Relaxed structures: Ge7SeTe6

One point defect at a time was put into Ge7SeTe6: Ge vacancy (site 3 of 3); Se-on-Te antisite (site 1 of 2). The perfect cell has 28 atoms. Its lattice was held, and the atoms relaxed.

Ge7SeTe6 (R3), relaxed in PBEsol (GPAW):
{"group": "R3", "cell": {"a": 10.904, "c": 10.333}, "sites": [["Ge", "3a", 0, 0, 0.0013], ["Ge", "9b", 0.0465, 0.8191, 0.6617], ["Ge", "9b", 0.146, 0.4322, 0.9991], ["Se", "3a", 0, 0, 0.5291], ["Te", "9b", 0.047, 0.8063, 0.1867], ["Te", "9b", 0.1393, 0.427, 0.5247]]}

Ge7SeTe6 (R3), relaxed in LDA (CP2K):
{"group": "R3", "cell": {"a": 10.862, "c": 10.432}, "sites": [["Ge", "3a", 0, 0, 0.9995], ["Ge", "9b", 0.0465, 0.8199, 0.6593], ["Ge", "9b", 0.1462, 0.4323, 0.9973], ["Se", "3a", 0, 0, 0.5307], ["Te", "9b", 0.0474, 0.8067, 0.189], ["Te", "9b", 0.1393, 0.4268, 0.5266]]}

A neutral Ge vacancy (site 3 of 3) in Ge7SeTe6 (R3), 28-atom cell, relaxed in r2SCAN (VASP):
27
Lattice="5.4855 -3.1671 7.364 -5.4855 -3.1671 7.364 0 -6.3342 -7.364" pbc="T T T"
Se -0.021 -6.294 -1.338
Ge 0.676 -4.214 -0.123
Ge -2.161 -6.634 0.008
Ge 1.63 -8.251 0.057
Te 3.09 -9.953 2.062
Te -1.566 -4.503 2.073
Te 1.626 -1.828 2.075
Te -0.806 -8.6 2.17
Te -4.741 -7.261 2.152
Te 2.329 -5.848 2.162
Ge 0.82 -10.502 3.538
Ge 3.845 -7.743 3.543
Ge -3.929 -4.882 3.526
Ge 3.224 -3.545 3.548
Ge -3.184 -9.113 3.56
Ge -0.074 -6.266 3.572
Te 1.58 -8.157 5.821
Te -2.397 -6.807 5.842
Te 4.689 -5.447 5.788
Te 0.81 -4.036 5.816
Te -3.102 -2.732 5.825
Te -1.538 -10.86 5.889
Ge 2.333 -5.832 7.207
Ge -0.768 -8.586 7.279
Ge -5.399 -3.198 7.279
Ge -1.714 -4.539 7.361
Se 0.039 -6.327 9.647

A neutral Ge vacancy (site 3 of 3) in Ge7SeTe6 (R3), 28-atom cell, relaxed in PBEsol (GPAW):
27
Lattice="5.452 -3.1477 6.8888 -5.452 -3.1477 6.8888 0 -6.2954 -6.8888" pbc="T T T"
Se -0.005 -6.235 -1.401
Ge 0.708 -4.183 -0.069
Ge -2.125 -6.552 0.042
Ge 1.621 -8.185 0.142
Te 3.09 -9.966 1.883
Te -4.682 -7.254 1.915
Te -1.537 -4.435 1.899
Te 1.515 -1.851 1.926
Te -0.841 -8.58 1.983
Te 2.347 -5.895 1.95
Ge 0.788 -10.397 3.41
Ge -3.907 -4.806 3.363
Ge 3.218 -3.539 3.388
Ge -3.199 -9.06 3.486
Ge 3.938 -7.714 3.464
Ge -0.027 -6.188 3.479
Te 1.538 -8.151 5.337
Te 4.636 -5.434 5.325
Te 0.742 -3.995 5.297
Te -1.548 -10.798 5.44
Te -2.36 -6.769 5.372
Te -3.075 -2.744 5.35
Ge 2.264 -5.706 6.797
Ge -0.747 -8.474 6.933
Ge -5.328 -3.16 6.872
Ge -1.703 -4.5 7.009
Se -0.003 -6.336 8.881

A neutral Ge vacancy (site 3 of 3) in Ge7SeTe6 (R3), 28-atom cell, relaxed in LDA (CP2K):
27
Lattice="5.431 -3.1356 6.9548 -5.431 -3.1356 6.9548 0 -6.2711 -6.9548" pbc="T T T"
Se 0 -6.22 -1.393
Ge 0.689 -4.187 -0.103
Ge -2.108 -6.536 0.022
Ge 1.61 -8.169 0.102
Te 3.086 -9.903 1.922
Te -1.532 -4.406 1.943
Te -0.817 -8.52 2.034
Te -4.667 -7.202 1.971
Te 2.335 -5.832 1.993
Te 1.518 -1.83 1.967
Ge 0.792 -10.4 3.397
Ge 3.884 -7.698 3.446
Ge -3.903 -4.812 3.361
Ge 3.196 -3.535 3.389
Ge -3.182 -9.023 3.483
Ge -0.047 -6.184 3.467
Te 1.546 -8.088 5.44
Te 4.623 -5.399 5.403
Te 0.761 -3.984 5.394
Te -3.054 -2.72 5.441
Te -1.532 -10.739 5.514
Te -2.35 -6.719 5.464
Ge 2.254 -5.731 6.847
Ge -5.321 -3.163 6.902
Ge -0.752 -8.469 6.963
Ge -1.706 -4.495 7.061
Se 0.015 -6.283 8.998

A neutral Se-on-Te antisite (site 1 of 2) in Ge7SeTe6 (R3), 28-atom cell, relaxed in r2SCAN (VASP):
28
Lattice="5.4855 -3.1671 7.364 -5.4855 -3.1671 7.364 0 -6.3342 -7.364" pbc="T T T"
Se -0.019 -6.32 -1.398
Ge 1.493 -8.043 -0.122
Ge -2.31 -6.683 -0.134
Ge 0.76 -4.183 -0.117
Te 3.095 -9.99 2.098
Te -0.818 -8.602 2.148
Te 1.598 -1.833 2.13
Te -4.724 -7.206 2.154
Te 2.397 -5.887 2.151
Te -1.558 -4.517 2.201
Ge 0.736 -10.505 3.568
Ge -3.154 -9.035 3.578
Ge 3.896 -7.731 3.577
Ge 0.016 -6.341 3.615
Ge -3.981 -4.888 3.617
Ge 3.244 -3.606 3.581
Ge -0.76 -2.243 3.581
Te -2.356 -6.801 5.808
Te 0.792 -4.051 5.806
Te -1.553 -10.817 5.852
Se 1.608 -8.164 5.928
Te 4.659 -5.477 5.859
Te -3.127 -2.697 5.855
Ge -0.635 -8.567 7.23
Ge 2.286 -5.971 7.238
Ge -1.575 -4.525 7.247
Ge 5.461 -3.184 7.295
Se 0.014 -6.321 9.681

A neutral Se-on-Te antisite (site 1 of 2) in Ge7SeTe6 (R3), 28-atom cell, relaxed in PBEsol (GPAW):
28
Lattice="5.452 -3.1477 6.8888 -5.452 -3.1477 6.8888 0 -6.2954 -6.8888" pbc="T T T"
Se -0.016 -6.282 -1.425
Ge 1.489 -7.997 -0.065
Ge -2.297 -6.648 -0.094
Ge 0.749 -4.155 -0.053
Te 3.071 -9.91 1.908
Te -0.824 -8.528 1.949
Te 1.569 -1.825 1.937
Te -4.693 -7.175 1.962
Te 2.396 -5.861 1.954
Te -1.532 -4.491 2.009
Ge 0.72 -10.433 3.38
Ge -3.151 -8.99 3.431
Ge 3.877 -7.7 3.449
Ge -3.951 -4.864 3.426
Ge 3.231 -3.59 3.393
Ge -0.768 -2.22 3.437
Ge 0.044 -6.317 3.465
Te -1.544 -10.749 5.417
Se 1.579 -8.102 5.445
Te -2.348 -6.737 5.381
Te 4.63 -5.43 5.431
Te 0.805 -4.03 5.379
Te -3.105 -2.692 5.428
Ge -0.643 -8.499 6.825
Ge 2.261 -5.953 6.848
Ge -1.545 -4.506 6.872
Ge 5.433 -3.167 6.902
Se 0.014 -6.272 8.935

A neutral Se-on-Te antisite (site 1 of 2) in Ge7SeTe6 (R3), 28-atom cell, relaxed in LDA (CP2K):
28
Lattice="5.431 -3.1356 6.9548 -5.431 -3.1356 6.9548 0 -6.2711 -6.9548" pbc="T T T"
Se -0.017 -6.257 -1.424
Ge 1.48 -7.958 -0.087
Ge -2.284 -6.616 -0.121
Ge 0.742 -4.148 -0.077
Te 3.06 -9.875 1.949
Te -0.819 -8.499 1.99
Te -4.678 -7.147 2.003
Te 2.385 -5.838 1.995
Te -1.529 -4.474 2.048
Te 1.565 -1.815 1.978
Ge 0.717 -10.395 3.393
Ge -3.142 -8.954 3.447
Ge -3.941 -4.837 3.436
Ge 3.23 -3.573 3.402
Ge 3.858 -7.672 3.466
Ge 0.044 -6.296 3.483
Ge -0.762 -2.213 3.452
Te -1.537 -10.706 5.488
Se 1.575 -8.07 5.513
Te -2.337 -6.715 5.455
Te 4.61 -5.414 5.502
Te 0.796 -4.016 5.453
Te -3.093 -2.678 5.499
Ge -0.63 -8.462 6.871
Ge 2.249 -5.937 6.893
Ge -1.538 -4.49 6.921
Ge 5.412 -3.153 6.95
Se 0.014 -6.249 9.036
